Crystal record: Al8Se5S3 (Cm)

Al8Se5S3 was modelled from In8Se5S3 (Cm; itself made from InSe by substitution) by replacing In by Al.

How was it computed?
The geometry is from r2SCAN+D3(BJ) (VASP, 450 eV cutoff) under symmetry constraints. Single-point runs followed with the hybrid HSE06@PBE (GPAW).

Computing times, on virtual CPUs of a shared server
Method | k-points | One run
r2SCAN+D3(BJ) (VASP) | 6×4×6 | not given
r2SCAN+D3(BJ) (GPAW) | 6×4×6 | 39 min on 8 CPUs
r2SCAN+rVV10 (VASP) | 6×4×6 | not given
HSE06@PBE (GPAW) | 4×2×4 | 17 min on 4 CPUs
One run is the wall time to compute the 16-atom cell from scratch, at fixed geometry with those k-points, plus any analysis of its bands, orbitals and charges, which differs between methods.

The formation energy's elemental references include the S8 molecule.

Where are the atoms?
data_Al8Se5S3
_symmetry_space_group_name_H-M 'Cm'
_symmetry_Int_Tables_number 8
_cell_length_a 33.147
_cell_length_b 3.671
_cell_length_c 6.351
_cell_angle_alpha 90
_cell_angle_beta 100.8
_cell_angle_gamma 90
loop_
_atom_site_label
_atom_site_fract_x
_atom_site_fract_y
_atom_site_fract_z
S1 0.6954 0 0.0295
S2 0.5537 0 0.8906
S3 0.9466 0 0.6094
Se1 0.4511 0 0.1129
Se2 0.3009 0 0.966
Se3 0.1992 0 0.5344
Se4 0.8003 0 0.4657
Se5 0.05 0 0.3888
Al1 0.8366 0 0.169
Al2 0.085 0 0.7631
Al3 0.1642 0 0.8406
Al4 0.9156 0 0.2512
Al5 0.3366 0 0.6662
Al6 0.5851 0 0.248
Al7 0.664 0 0.3253
Al8 0.4157 0 0.7394

What does the calculation predict?
Property | Method and value
Band gap (eV) | r2SCAN+D3(BJ) gives 1.56, HSE06@PBE gives 1.95
Formation energy (eV/atom) | r2SCAN+D3(BJ) gives −0.897
Volume per atom (Å³) | r2SCAN+D3(BJ) gives 23.72
Harmonic-mean hole mass (m_e) | r2SCAN+D3(BJ) gives 0.60

In r2SCAN+D3(BJ) the gap is indirect; the valence edge is mainly Se p and S p.

What is known of its stability?
At 0 K, the machine-learned potential PET-OMat-S+D3(BJ) finds no imaginary vibration in a supercell of 64 atoms.